Crystal record: CrFe3Co4 (Fmm2)

CrFe3Co4 was modelled from CrCo (Pmma) by replacing 75% of the Cr by Fe in an ordered pattern.

Method
Structure relaxed by PBEsol in the program GPAW. Relaxed separately: the machine-learned potential PET-OMat-S.

Computing times, on virtual CPUs of a shared Intel Xeon server
Method | k-points | One run
PBEsol (GPAW) | 9×9×9 | 6.8 min on 8 CPUs
r2SCAN (VASP) | 9×9×9 | not given
PET-OMat-S | n/a | under 1 s on 1 CPU
One run is the wall time to compute the 8-atom cell from scratch, at fixed geometry with those k-points, plus any analysis of its bands, orbitals and charges, which differs between methods.

The density of states is a broadened average over interpolated bands, and can be 20% or more from the value at the Fermi level itself. The spins were started parallel, and another order may lie lower.

Structure
The crystal is orthorhombic (Fmm2). Its primitive cell in POSCAR format:
CrFe3Co4
1.0
-3.9048 2.4341 0
3.9048 2.4341 0
0 2.4341 -4.2596
Fe Cr Co
3 1 4
Direct
0.7087 0.4569 0.8344
0.2069 0.9587 0.8344
0.7926 0.0426 0.1648
0.2937 0.5437 0.1625
0.207 0.957 0.3359
0.707 0.457 0.3359
0.2923 0.5423 0.666
0.7917 0.0417 0.666

Stability
At 0 K, PET-OMat-S finds no imaginary vibration in a supercell of 64 atoms. Its PBEsol energy of mixing from CrCo and FeCo in the Pmma structure is −32 meV/atom.

Properties
Formation energy (eV/atom): PET-OMat-S gives 0.044
Spin moment per atom (μB): PBEsol gives 0.28
Volume per atom (Å³): PBEsol gives 10.12, PET-OMat-S gives 10.82
Bulk modulus (GPa): PET-OMat-S gives 120
Density of states within 0.4 eV of E_F (states/eV per atom): PBEsol gives 1.45

It has no band gap in PBEsol, and the states at the Fermi level are mainly Co d and Fe d. The force field MEAM disagrees on the bulk modulus, giving 211 GPa.